Magnetic moments of Nb2VCo6Ni3 (P63mc)

The starting structure is that of NbCo3 (P63mc), with the Nb on one of its sites replaced by V, and the Co on one of its sites replaced by Ni.

VASP relaxed the atoms and the lattice in PBE, with PBE PAW potentials (V_pv, Co, Ni_pv, Nb_pv), a 520 eV cutoff, Gaussian smearing of 0.1 eV and 7×7×2 k-points along the computed cell's own vectors. The spins are collinear and spin–orbit coupling is left out, so no moment has an orbital part. An atom's moment is the part within a sphere round it, so the atoms' moments needn't add up to the cell's. In a test, such moments on V to Ni lay typically 0.2 to 0.4 μB from measured ordered moments. In a test, a search of spin orders like the one below ended with antiparallel spins for three in four known antiferromagnets, and with parallel ones for seven in eight ferromagnets.

Computing times, on virtual CPUs of a shared Intel Xeon server
Method | k-points | Work | Runs | Total CPU time
PBE (VASP) | 7×7×2 | 1 cell of 24 atoms, relaxed | 5 | 17 h
A total includes any relaxation, mostly from another method's geometry, and further runs for band edges, spin states, other properties or references, whose cells and meshes can differ.

The PBE formation energy is against the pure elements, each relaxed by the same method, and has no fitted corrections. In a test on known compounds, such values lay typically 0.05 eV per atom from measured enthalpies, and over 0.18 in one case of ten. It doesn't show whether the crystal is stable against other compounds.

The crystal is hexagonal (P63mc). Its 24-atom cell in POSCAR format:
Nb2VCo6Ni3
1.0
4.6778 0 0
-2.3389 4.0511 0
0 0 15.4018
V Co Ni Nb
2 12 6 4
Direct
0 0 0.0913
0 0 0.5913
0.9981 0.4991 0.4995
0.3333 0.6667 0.8477
0.3333 0.6667 0.3747
0.5009 0.4991 0.4995
0.0019 0.5009 0.9995
0.6667 0.3333 0.3477
0.6667 0.3333 0.6228
0.5009 0.0019 0.4995
0.3333 0.6667 0.1228
0.4991 0.5009 0.9995
0.6667 0.3333 0.8747
0.4991 0.9981 0.9995
0.1649 0.3297 0.2501
0.1649 0.8351 0.2501
0.8351 0.6703 0.7501
0.8351 0.1649 0.7501
0.6703 0.8351 0.2501
0.3297 0.1649 0.7501
0.6667 0.3333 0.1602
0 0 0.9045
0 0 0.4045
0.3333 0.6667 0.6602

Spin moments in μB, in the same order of atoms:
PBE: 1.00 1.00 0.88 1.49 1.05 0.88 0.88 1.49 0.87 0.88 0.87 0.88 1.05 0.88 0.33 0.33 0.33 0.33 0.33 0.33 −0.06 −0.25 −0.25 −0.06

Net spin moment of the 24-atom cell: PBE gives 15.38 μB
Formation energy: PBE gives −0.085 eV/atom
Volume: PBE gives 12.16 Å³ per atom

In PBE the state given has parallel spins, and no gap or one of under 0.1 eV. Its spins started with sizes of 2.5 μB on V, 2.5 μB on Co and 1.5 μB on Ni. The crystal was first relaxed from a start with parallel spins, and two other patterns of signs were then tried at that geometry. The first state is the one given. The nearest other had antiparallel spins that cancel, and lay 8 meV per atom of Co or V above it. So small a difference leaves the true order open. The relaxation kept the symmetry of the atoms and their starting spins. Any distortions of under 0.02 Å were then averaged out.